Relaxed structures: MgSO4

Films of MgSO4 with (100) faces were cut to different thicknesses. Each has the bulk's composition, and bare surfaces. Indices refer to the conventional cell of the ordered crystal (I-4). The in-plane lattice was held at the bulk's, and all atoms relaxed.

MgSO4 (I-4), relaxed in HSE06 (VASP):
{"group": "I-4", "cell": {"a": 5.267, "c": 7.653}, "sites": [["Mg", "2a", 0, 0, 0], ["O", "8g", 0.087, 0.7094, 0.8591], ["S", "2d", 0, 0.5, 0.75]]}

The (100) surface of MgSO4 (I-4), 5.2 Å film, relaxed in HSE06 (VASP):
12
Lattice="5.2544 0 0 0 7.6425 0 0 0 17.7853" pbc="T T F"
O 4.596 3.024 7.376
O 0.1 0.689 7.486
S 0.109 2.015 8.106
O 1.479 2.457 8.321
O 3.266 5.658 8.388
Mg 3.154 3.352 8.771
Mg 4.727 7.173 9.014
O 4.615 1.837 9.397
O 1.149 6.278 9.465
S 2.518 5.836 9.68
O 2.527 4.51 10.299
O 3.285 6.845 10.409

The (100) surface of MgSO4 (I-4), 5.2 Å film, relaxed in PBEsol (VASP):
12
Lattice="5.221 0 0 0 7.6266 0 0 0 17.7853" pbc="T T F"
O 0.116 0.671 7.441
O 4.624 3.06 7.37
S 0.154 2.004 8.087
O 1.549 2.414 8.319
O 3.228 5.623 8.392
Mg 3.186 3.388 8.774
Mg 4.646 7.201 9.011
O 4.603 1.81 9.393
O 1.062 6.227 9.466
S 2.457 5.817 9.698
O 2.494 4.484 10.344
O 3.207 6.873 10.416

The (100) surface of MgSO4 (I-4), 5.2 Å film, relaxed in r2SCAN (VASP):
12
Lattice="5.1814 0 0 0 7.5994 0 0 0 17.7853" pbc="T T F"
O 0.117 0.672 7.443
O 4.603 3.048 7.376
S 0.163 1.995 8.084
O 1.551 2.397 8.316
O 3.192 5.605 8.401
Mg 3.17 3.381 8.777
Mg 4.602 7.181 9.009
O 4.581 1.805 9.384
O 1.04 6.197 9.47
S 2.428 5.795 9.701
O 2.474 4.472 10.342
O 3.17 6.848 10.41

The (100) surface of MgSO4 (I-4), 10.4 Å film, relaxed in HSE06 (VASP):
24
Lattice="5.2544 0 0 0 7.6425 0 0 0 23.0068" pbc="T T F"
O 0.489 0.799 6.829
O 4.85 3.066 7.054
S 0.332 1.937 7.647
O 1.606 2.413 8.205
Mg 3.335 3.178 8.299
O 4.701 1.615 8.87
O 3.071 4.915 9.104
O 1.435 6.547 9.723
Mg 5.207 0.125 10.095
S 2.588 5.781 10.176
O 3.66 6.697 10.567
O 2.204 4.961 11.321
O 0.424 1.14 11.686
O 4.222 2.876 12.44
S 0.039 1.959 12.83
Mg 2.675 3.946 12.912
O 1.192 2.726 13.284
O 4.811 1.094 13.903
O 3.18 5.437 14.137
Mg 4.546 7 14.708
O 1.021 6.234 14.802
S 2.295 5.758 15.36
O 3.032 6.887 15.953
O 2.139 4.62 16.178

The (100) surface of MgSO4 (I-4), 10.4 Å film, relaxed in PBEsol (VASP):
24
Lattice="5.221 0 0 0 7.6266 0 0 0 23.0068" pbc="T T F"
O 0.507 0.747 6.851
O 4.816 3.049 7.028
S 0.335 1.915 7.653
O 1.607 2.41 8.243
Mg 3.336 3.176 8.327
O 4.639 1.612 8.892
O 3.124 4.934 9.104
O 1.437 6.565 9.674
Mg 5.174 0.132 10.111
S 2.576 5.781 10.185
O 3.639 6.697 10.661
O 2.12 4.929 11.302
O 0.491 1.115 11.705
O 4.192 2.884 12.346
S 0.035 1.967 12.822
Mg 2.658 3.946 12.896
O 1.174 2.751 13.333
O 4.707 1.121 13.903
O 3.192 5.425 14.115
Mg 4.495 6.99 14.68
O 1.003 6.224 14.764
S 2.276 5.728 15.353
O 3.015 6.862 15.979
O 2.103 4.56 16.156

The (100) surface of MgSO4 (I-4), 10.4 Å film, relaxed in r2SCAN (VASP):
24
Lattice="5.1814 0 0 0 7.5994 0 0 0 23.0068" pbc="T T F"
O 0.484 0.742 6.862
O 4.785 3.036 7.043
S 0.33 1.903 7.66
O 1.605 2.382 8.235
Mg 3.313 3.172 8.341
O 4.608 1.607 8.897
O 3.102 4.913 9.137
O 1.422 6.541 9.681
Mg 5.13 0.136 10.117
S 2.55 5.764 10.2
O 3.603 6.678 10.675
O 2.09 4.923 11.312
O 0.501 1.123 11.695
O 4.169 2.878 12.332
S 0.041 1.964 12.807
Mg 2.642 3.936 12.89
O 1.169 2.741 13.326
O 4.67 1.114 13.87
O 3.165 5.407 14.11
Mg 4.459 6.972 14.666
O 0.986 6.182 14.771
S 2.26 5.702 15.347
O 2.987 6.835 15.963
O 2.106 4.542 16.145

The (100) surface of MgSO4 (I-4), 13.1 Å film, relaxed in HSE06 (VASP):
30
Lattice="5.2544 0 0 0 7.6425 0 0 0 25.6176" pbc="T T F"
O 0.487 0.764 6.826
O 4.879 3.045 7.019
S 0.357 1.92 7.624
O 1.644 2.39 8.154
Mg 3.364 3.173 8.26
O 4.739 1.632 8.865
O 3.062 4.895 9.075
O 1.41 6.522 9.664
Mg 5.214 0.121 10.079
S 2.58 5.788 10.124
O 3.638 6.728 10.477
O 2.217 4.998 11.298
O 0.444 1.084 11.701
O 4.145 2.762 12.365
S 0 1.918 12.809
Mg 2.627 3.88 12.809
O 1.109 2.762 13.253
O 4.811 1.084 13.917
O 3.037 4.998 14.319
O 1.617 6.728 15.14
Mg 0.04 0.121 15.539
S 2.674 5.788 15.493
O 3.844 6.522 15.954
O 2.192 4.895 16.542
O 0.515 1.632 16.753
Mg 1.891 3.173 17.357
O 3.61 2.39 17.464
S 4.897 1.92 17.993
O 0.375 3.045 18.599
O 4.768 0.764 18.792

The (100) surface of MgSO4 (I-4), 13.1 Å film, relaxed in PBEsol (VASP):
30
Lattice="5.221 0 0 0 7.6266 0 0 0 25.6176" pbc="T T F"
O 0.522 0.721 6.861
O 4.853 3.032 7.016
S 0.366 1.9 7.651
O 1.646 2.389 8.226
Mg 3.369 3.168 8.308
O 4.675 1.619 8.898
O 3.124 4.917 9.089
O 1.416 6.537 9.631
Mg 5.185 0.126 10.111
S 2.571 5.785 10.15
O 3.62 6.723 10.601
O 2.131 4.953 11.292
O 0.527 1.081 11.718
O 4.129 2.774 12.282
S 0 1.922 12.809
Mg 2.61 3.865 12.809
O 1.092 2.774 13.336
O 4.694 1.081 13.899
O 3.09 4.953 14.326
O 1.601 6.723 15.017
Mg 0.036 0.126 15.506
S 2.65 5.785 15.467
O 3.805 6.537 15.987
O 2.097 4.917 16.529
O 0.546 1.619 16.719
Mg 1.852 3.168 17.309
O 3.575 2.389 17.391
S 4.855 1.9 17.967
O 0.367 3.032 18.602
O 4.699 0.721 18.757

The (100) surface of MgSO4 (I-4), 13.1 Å film, relaxed in r2SCAN (VASP):
30
Lattice="5.1814 0 0 0 7.5994 0 0 0 25.6176" pbc="T T F"
O 0.481 0.709 6.868
O 4.829 3.021 7.026
S 0.364 1.884 7.65
O 1.656 2.346 8.196
Mg 3.349 3.167 8.313
O 4.654 1.626 8.906
O 3.087 4.894 9.117
O 1.39 6.511 9.639
Mg 5.137 0.136 10.12
S 2.538 5.768 10.161
O 3.578 6.705 10.6
O 2.102 4.95 11.303
O 0.522 1.079 11.725
O 4.097 2.764 12.285
S 0 1.916 12.809
Mg 2.591 3.861 12.809
O 1.085 2.764 13.332
O 4.659 1.079 13.893
O 3.079 4.95 14.315
O 1.603 6.705 15.017
Mg 0.044 0.136 15.498
S 2.643 5.768 15.457
O 3.791 6.511 15.978
O 2.094 4.894 16.501
O 0.527 1.626 16.712
Mg 1.832 3.167 17.304
O 3.525 2.346 17.422
S 4.818 1.884 17.968
O 0.352 3.021 18.591
O 4.701 0.709 18.75
